Relaxed structures: PrCoGe3

Films of PrCoGe3 with (100) faces were cut to different thicknesses. Each has the bulk's composition, and bare surfaces. The in-plane lattice was held at the bulk's, and all atoms relaxed.

PrCoGe3 (I4mm), spin-polarized, relaxed in PBEsol:
{"group": "I4mm", "cell": {"a": 4.234, "c": 9.749}, "sites": [["Co", "2a", 0, 0, 0.6649], ["Ge", "2a", 0, 0, 0.434], ["Ge", "4b", 0, 0.5, 0.259], ["Pr", "2a", 0, 0, 0.0005]]}

The (100) surface of PrCoGe3 (I4mm), 4.2 Å film, spin-polarized, relaxed in PBEsol (doubtful):
10
Lattice="4.2337 0 0 0 9.7486 0 0 0 15.1168" pbc="T T F"
Ge 0 2.32 6.116
Ge 2.117 0.75 6.365
Ge 0 7.169 6.491
Pr 2.117 4.795 6.736
Co 2.117 8.195 6.905
Co 0 3.32 8.211
Pr 0 9.669 8.38
Ge 2.117 2.294 8.626
Ge 0 5.624 8.752
Ge 2.117 7.194 9.001

The (100) surface of PrCoGe3 (I4mm), 6.4 Å film, spin-polarized, relaxed in PBEsol:
15
Lattice="4.2337 0 0 0 9.7486 0 0 0 17.2336" pbc="T T F"
Ge 2.117 0.737 6.406
Ge 0 2.366 6.415
Ge 0 7.263 6.407
Pr 2.117 4.816 6.64
Co 2.117 8.197 6.648
Ge 2.117 2.261 8.617
Co 0 3.22 8.617
Ge 0 5.487 8.617
Ge 2.117 7.143 8.617
Pr 0 9.687 8.617
Pr 2.117 4.816 10.594
Co 2.117 8.197 10.585
Ge 2.117 0.737 10.827
Ge 0 2.366 10.818
Ge 0 7.263 10.826
